WAgGa2 (P4/mmm)

This crystal was derived from NbAgGa2 (P4/mmm) by replacing Nb by W.

The geometry is from r2SCAN (our DFT code, 500 eV cutoff) under symmetry constraints. Values from the hybrid HSE06 (our DFT code) follow a separate relaxation.

Computing times, on virtual CPUs of a shared AMD EPYC server
Method | k-points | One run
r2SCAN (our DFT code) | 8×8×9 | 35 s on 1 CPU
SCAN (GPAW) | 8×8×9 | not given
HSE06 (our DFT code) | 7×7×7 | 41 s on 2 CPUs
One run is the wall time to compute the 4-atom cell from scratch, at fixed geometry with those k-points, plus any analysis of its bands, orbitals and charges, which differs between methods.

The cell's proportions changed by 47% as it relaxed. A machine-learned potential finds that this structure, once disturbed, distorts and gains at least 37 meV per atom. The plasma energy is the unscreened one, from the bands' slopes on the Fermi surface, which was sampled on a fine grid of its own, and not on the k-mesh. It is not the plasmon's energy, which is shifted by transitions between bands. Among metals that have been measured, Drude fits to optical data mostly come within 10% of such values for simple and noble metals. They are up to about 40% lower for transition metals and their compounds, and lower still for strongly correlated ones. The mean over directions is a root mean square. Spin-orbit coupling can matter with W: in tests on metals with 5d elements, it lowered the plasma energy by 5% typically and 17% at most. The product ρλ of resistivity and mean free path follows from the Fermi surface alone, which was sampled on a fine grid of its own, and not on the k-mesh. It assumes one mean free path λ for all electrons, and gives neither ρ nor λ by itself. The smaller it is, the less resistivity a thin film's or wire's surfaces add. As a guide to real films it is rough: among metals that have been measured, fits to resistivity against thickness match it for some, and are larger for most, at times tenfold. The mean over directions is a harmonic one. Spin-orbit coupling can matter with W: in tests on W and Pt, it raised ρλ by 10 to 25%. HSE06 tends to make a metal's bands too wide and its moments too large, so a GGA is often nearer to measurement.

The crystal is tetragonal (P4/mmm). Its primitive cell in JSON:
{"lattice_angstrom": [[4.6685, 0.0, 0.0], [0.0, 4.6685, 0.0], [0.0, 0.0, 2.8672]], "species": ["Ga", "Ga", "W", "Ag"], "fractional": [[0.0, 0.5, 0.5], [0.5, 0.0, 0.5], [0.0, 0.0, 0.0], [0.5, 0.5, 0.0]]}

Formation energy (eV/atom): r2SCAN gives 0.238, HSE06 gives 0.236
Volume per atom (Å³): r2SCAN gives 15.62, HSE06 gives 15.78
Drude plasma energy (mean over directions), in eV: r2SCAN gives 6.23
Resistivity times mean free path, ρλ (mean over directions), in 10⁻¹⁶ Ω m²: r2SCAN gives 10.2

It has no band gap in r2SCAN. It has none in HSE06 either.

At 0 K, PBEsol in our DFT code finds it unstable against strain. In r2SCAN it is unstable against its elements.